Relaxed structures: Cd2HgSSe2

In Cd2HgSSe2, every Cd atom was replaced by Mg or Pb. Each began in the structure of Cd2HgSSe2, and the atoms and the lattice relaxed within its symmetry.

Cd2HgSSe2 (P3m1), relaxed in LDA (VASP):
{"group": "P3m1", "cell": {"a": 4.213, "c": 10.332}, "sites": [["Cd", "1b", "1/3", "2/3", 0.3244], ["Cd", "1c", "2/3", "1/3", 0.6654], ["Hg", "1a", 0, 0, 0.0104], ["S", "1a", 0, 0, 0.2546], ["Se", "1b", "1/3", "2/3", 0.5778], ["Se", "1c", "2/3", "1/3", 0.9175]]}

Cd2HgSSe2 (P3m1), relaxed in N12 (VASP):
{"group": "P3m1", "cell": {"a": 4.269, "c": 10.471}, "sites": [["Cd", "1b", "1/3", "2/3", 0.3246], ["Cd", "1c", "2/3", "1/3", 0.6652], ["Hg", "1a", 0, 0, 0.0101], ["S", "1a", 0, 0, 0.2545], ["Se", "1b", "1/3", "2/3", 0.5779], ["Se", "1c", "2/3", "1/3", 0.9177]]}

Cd2HgSSe2 (P3m1), relaxed in r2SCAN+SOC (our DFT code):
{"group": "P3m1", "cell": {"a": 4.282, "c": 10.492}, "sites": [["Cd", "1b", "1/3", "2/3", 0.324], ["Cd", "1c", "2/3", "1/3", 0.6658], ["Hg", "1a", 0, 0, 0.0099], ["S", "1a", 0, 0, 0.2536], ["Se", "1b", "1/3", "2/3", 0.5779], ["Se", "1c", "2/3", "1/3", 0.9188]]}

Cd2HgSSe2 (P3m1), relaxed in HISS+SOC (our DFT code):
{"group": "P3m1", "cell": {"a": 4.259, "c": 10.434}, "sites": [["Cd", "1b", "1/3", "2/3", 0.324], ["Cd", "1c", "2/3", "1/3", 0.6663], ["Hg", "1a", 0, 0, 0.0093], ["S", "1a", 0, 0, 0.2524], ["Se", "1b", "1/3", "2/3", 0.5781], ["Se", "1c", "2/3", "1/3", 0.9198]]}

Mg2HgSSe2 (P3m1), relaxed in r2SCAN (our DFT code):
{"group": "P3m1", "cell": {"a": 4.195, "c": 10.282}, "sites": [["Hg", "1a", 0, 0, 0.0137], ["Mg", "1b", "1/3", "2/3", 0.3258], ["Mg", "1c", "2/3", "1/3", 0.6599], ["S", "1a", 0, 0, 0.2625], ["Se", "1b", "1/3", "2/3", 0.5772], ["Se", "1c", "2/3", "1/3", 0.9109]]}

Mg2HgSSe2 (P3m1), relaxed in PBEsol (our DFT code):
{"group": "P3m1", "cell": {"a": 4.185, "c": 10.208}, "sites": [["Hg", "1a", 0, 0, 0.0134], ["Mg", "1b", "1/3", "2/3", 0.3242], ["Mg", "1c", "2/3", "1/3", 0.6604], ["S", "1a", 0, 0, 0.2618], ["Se", "1b", "1/3", "2/3", 0.5771], ["Se", "1c", "2/3", "1/3", 0.9131]]}

Mg2HgSSe2 (P3m1), relaxed in N12 (VASP):
{"group": "P3m1", "cell": {"a": 4.169, "c": 10.206}, "sites": [["Hg", "1a", 0, 0, 0.0137], ["Mg", "1b", "1/3", "2/3", 0.3258], ["Mg", "1c", "2/3", "1/3", 0.6594], ["S", "1a", 0, 0, 0.2636], ["Se", "1b", "1/3", "2/3", 0.5772], ["Se", "1c", "2/3", "1/3", 0.9103]]}

Mg2HgSSe2 (P3m1), relaxed in r2SCAN+SOC (our DFT code):
{"group": "P3m1", "cell": {"a": 4.192, "c": 10.261}, "sites": [["Hg", "1a", 0, 0, 0.0135], ["Mg", "1b", "1/3", "2/3", 0.3253], ["Mg", "1c", "2/3", "1/3", 0.6602], ["S", "1a", 0, 0, 0.2619], ["Se", "1b", "1/3", "2/3", 0.5773], ["Se", "1c", "2/3", "1/3", 0.9118]]}

Mg2HgSSe2 (P3m1), relaxed in HSE06 (our DFT code):
{"group": "P3m1", "cell": {"a": 4.199, "c": 10.273}, "sites": [["Hg", "1a", 0, 0, 0.0129], ["Mg", "1b", "1/3", "2/3", 0.3257], ["Mg", "1c", "2/3", "1/3", 0.6604], ["S", "1a", 0, 0, 0.2616], ["Se", "1b", "1/3", "2/3", 0.5775], ["Se", "1c", "2/3", "1/3", 0.912]]}

Mg2HgSSe2 (P3m1), relaxed in HISS+SOC (our DFT code):
{"group": "P3m1", "cell": {"a": 4.18, "c": 10.209}, "sites": [["Hg", "1a", 0, 0, 0.0124], ["Mg", "1b", "1/3", "2/3", 0.3248], ["Mg", "1c", "2/3", "1/3", 0.6612], ["S", "1a", 0, 0, 0.2602], ["Se", "1b", "1/3", "2/3", 0.5776], ["Se", "1c", "2/3", "1/3", 0.9138]]}

Pb2HgSSe2 (P3m1), unstable to distortion according to a learned potential, relaxed in PBEsol (our DFT code):
{"group": "P3m1", "cell": {"a": 4.312, "c": 12.453}, "sites": [["Hg", "1a", 0, 0, 0.0103], ["Pb", "1b", "1/3", "2/3", 0.3189], ["Pb", "1c", "2/3", "1/3", 0.6862], ["S", "1a", 0, 0, 0.2218], ["Se", "1b", "1/3", "2/3", 0.5701], ["Se", "1c", "2/3", "1/3", 0.9427]]}

Pb2HgSSe2 (P3m1), unstable to distortion according to a learned potential, relaxed in LDA (VASP):
{"group": "P3m1", "cell": {"a": 4.269, "c": 12.346}, "sites": [["Hg", "1a", 0, 0, 0.0107], ["Pb", "1b", "1/3", "2/3", 0.3206], ["Pb", "1c", "2/3", "1/3", 0.6875], ["S", "1a", 0, 0, 0.221], ["Se", "1b", "1/3", "2/3", 0.5692], ["Se", "1c", "2/3", "1/3", 0.9412]]}

Pb2HgSSe2 (P3m1), unstable to distortion according to a learned potential, relaxed in N12 (VASP):
{"group": "P3m1", "cell": {"a": 4.36, "c": 12.487}, "sites": [["Hg", "1a", 0, 0, 0.0096], ["Pb", "1b", "1/3", "2/3", 0.317], ["Pb", "1c", "2/3", "1/3", 0.6839], ["S", "1a", 0, 0, 0.2245], ["Se", "1b", "1/3", "2/3", 0.5714], ["Se", "1c", "2/3", "1/3", 0.9436]]}

Pb2HgSSe2 (P3m1), unstable to distortion according to a learned potential, relaxed in r2SCAN+SOC (our DFT code):
{"group": "P3m1", "cell": {"a": 4.295, "c": 12.89}, "sites": [["Hg", "1a", 0, 0, 0.0099], ["Pb", "1b", "1/3", "2/3", 0.3168], ["Pb", "1c", "2/3", "1/3", 0.6854], ["S", "1a", 0, 0, 0.2203], ["Se", "1b", "1/3", "2/3", 0.5718], ["Se", "1c", "2/3", "1/3", 0.9458]]}

Pb2HgSSe2 (P3m1), unstable to distortion according to a learned potential, relaxed in HSE06 (our DFT code):
{"group": "P3m1", "cell": {"a": 4.348, "c": 12.714}, "sites": [["Hg", "1a", 0, 0, 0.0091], ["Pb", "1b", "1/3", "2/3", 0.3162], ["Pb", "1c", "2/3", "1/3", 0.6845], ["S", "1a", 0, 0, 0.2223], ["Se", "1b", "1/3", "2/3", 0.5722], ["Se", "1c", "2/3", "1/3", 0.9456]]}

Pb2HgSSe2 (P3m1), unstable to distortion according to a learned potential, relaxed in HISS+SOC (our DFT code):
{"group": "P3m1", "cell": {"a": 4.265, "c": 12.976}, "sites": [["Hg", "1a", 0, 0, 0.0092], ["Pb", "1b", "1/3", "2/3", 0.3143], ["Pb", "1c", "2/3", "1/3", 0.6844], ["S", "1a", 0, 0, 0.2199], ["Se", "1b", "1/3", "2/3", 0.5731], ["Se", "1c", "2/3", "1/3", 0.949]]}

Pb2HgSSe2 (P3m1), held on the lattice of Cd2HgSSe2, relaxed in r2SCAN (our DFT code) (doubtful: a control may not isolate what it is meant to, or may not be quite as described):
{"group": "P3m1", "cell": {"a": 4.287, "c": 10.509}, "sites": [["Hg", "1a", 0, 0, 0.9326], ["Pb", "1b", "1/3", "2/3", 0.3098], ["Pb", "1c", "2/3", "1/3", 0.7097], ["S", "1a", 0, 0, 0.2095], ["Se", "1b", "1/3", "2/3", 0.5799], ["Se", "1c", "2/3", "1/3", 0.0085]]}

Pb2HgSSe2 (P3m1), held on the lattice of Cd2HgSSe2, relaxed in PBEsol (our DFT code) (doubtful: a control may not isolate what it is meant to, or may not be quite as described):
{"group": "P3m1", "cell": {"a": 4.25, "c": 10.424}, "sites": [["Hg", "1a", 0, 0, 0.9227], ["Pb", "1b", "1/3", "2/3", 0.3103], ["Pb", "1c", "2/3", "1/3", 0.7154], ["S", "1a", 0, 0, 0.2062], ["Se", "1b", "1/3", "2/3", 0.5775], ["Se", "1c", "2/3", "1/3", 0.0179]]}

Pb2HgSSe2 (P3m1), held on the lattice of Cd2HgSSe2, relaxed in N12 (VASP) (doubtful: a control may not isolate what it is meant to, or may not be quite as described):
{"group": "P3m1", "cell": {"a": 4.269, "c": 10.47}, "sites": [["Hg", "1a", 0, 0, 0.93], ["Pb", "1b", "1/3", "2/3", 0.3098], ["Pb", "1c", "2/3", "1/3", 0.7105], ["S", "1a", 0, 0, 0.21], ["Se", "1b", "1/3", "2/3", 0.5796], ["Se", "1c", "2/3", "1/3", 0.0102]]}

Pb2HgSSe2 (P3m1), held on the lattice of Cd2HgSSe2, relaxed in r2SCAN+SOC (our DFT code) (doubtful: a control may not isolate what it is meant to, or may not be quite as described):
{"group": "P3m1", "cell": {"a": 4.282, "c": 10.491}, "sites": [["Hg", "1a", 0, 0, 0.9328], ["Pb", "1b", "1/3", "2/3", 0.3097], ["Pb", "1c", "2/3", "1/3", 0.7096], ["S", "1a", 0, 0, 0.2099], ["Se", "1b", "1/3", "2/3", 0.5791], ["Se", "1c", "2/3", "1/3", 0.0088]]}

Pb2HgSSe2 (P3m1), held on the lattice of Cd2HgSSe2, relaxed in HSE06 (our DFT code) (doubtful: a control may not isolate what it is meant to, or may not be quite as described):
{"group": "P3m1", "cell": {"a": 4.291, "c": 10.516}, "sites": [["Hg", "1a", 0, 0, 0.9417], ["Pb", "1b", "1/3", "2/3", 0.3088], ["Pb", "1c", "2/3", "1/3", 0.7068], ["S", "1a", 0, 0, 0.2092], ["Se", "1b", "1/3", "2/3", 0.581], ["Se", "1c", "2/3", "1/3", 0.0026]]}

Pb2HgSSe2 (P3m1), held on the lattice of Cd2HgSSe2, relaxed in HISS+SOC (our DFT code) (doubtful: a control may not isolate what it is meant to, or may not be quite as described):
{"group": "P3m1", "cell": {"a": 4.259, "c": 10.435}, "sites": [["Hg", "1a", 0, 0, 0.9432], ["Pb", "1b", "1/3", "2/3", 0.3083], ["Pb", "1c", "2/3", "1/3", 0.7058], ["S", "1a", 0, 0, 0.2105], ["Se", "1b", "1/3", "2/3", 0.5801], ["Se", "1c", "2/3", "1/3", 0.002]]}
